Ga3In4As3Sb4 (Imm2)

Ga3In4As3Sb4 was modelled from Ga3Al4As3Sb4 (Imm2; itself made from AlSb by substitution) by replacing Al by In.

How was it computed?
Structure relaxed by r2SCAN in our DFT code. Also run on that structure: the hybrid HSE06 (our DFT code). Relaxed separately: PBEsol (our DFT code) and the machine-learned potential PET-OMat-S.

Computing times, on virtual CPUs of a shared Intel Xeon server
Method | k-points | One run
r2SCAN (our DFT code) | 6×6×6 | 6.8 min on 8 CPUs
r2SCAN (VASP) | 6×6×6 | not given
PBEsol (our DFT code) | 6×6×6 | 3.2 min on 4 CPUs
SCAN+rVV10 (VASP) | 6×6×6 | not given
r2SCANh (our DFT code) | 4×4×4 | 5.3 min on 8 CPUs
HSE06 (our DFT code) | 6×6×6 | 6.2 min on 16 CPUs
PET-OMat-S | n/a | under 1 s on 1 CPU
One run is the wall time to compute the 14-atom cell from scratch, at fixed geometry with those k-points, plus any analysis of its bands, orbitals and charges, which differs between methods.

Spin-orbit coupling is left out of the properties listed below, though the crystal holds Sb.

What does the calculation predict?
Band gap (eV): r2SCAN gives 0.00, HSE06 gives 0.19, PBEsol gives 0.00
Formation energy (eV/atom): r2SCAN gives −0.283, PBEsol gives −0.129, PET-OMat-S gives −0.164
Volume per atom (Å³): r2SCAN gives 29.57, PBEsol gives 29.22, PET-OMat-S gives 30.76
Bulk modulus (GPa): PET-OMat-S gives 44

It has no band gap in r2SCAN.

What is known of its stability?
At 0 K, PET-OMat-S finds no imaginary vibration in a supercell of 56 atoms.

Where are the atoms?
The crystal is orthorhombic (Imm2). Its primitive cell in fractional coordinates:
a, b, c = 4.37, 4.378, 21.859 Å; α, β, γ = 95.75°, 84.26°, 90°
In 0.8592 0.1408 0.2816
In 0.7089 0.2911 0.5823
In 0.1391 0.8609 0.7217
In 0.5696 0.4304 0.8607
Ga 0.0044 0.9956 0.9912
Ga 0.4343 0.5657 0.1313
Ga 0.284 0.716 0.4319
As 0.6741 0.8259 0.6518
As 0.1044 0.3956 0.7911
As 0.5346 0.9654 0.9308
Sb 0.9694 0.5306 0.0611
Sb 0.3995 0.1005 0.2011
Sb 0.8191 0.6809 0.3618
Sb 0.2492 0.2508 0.5015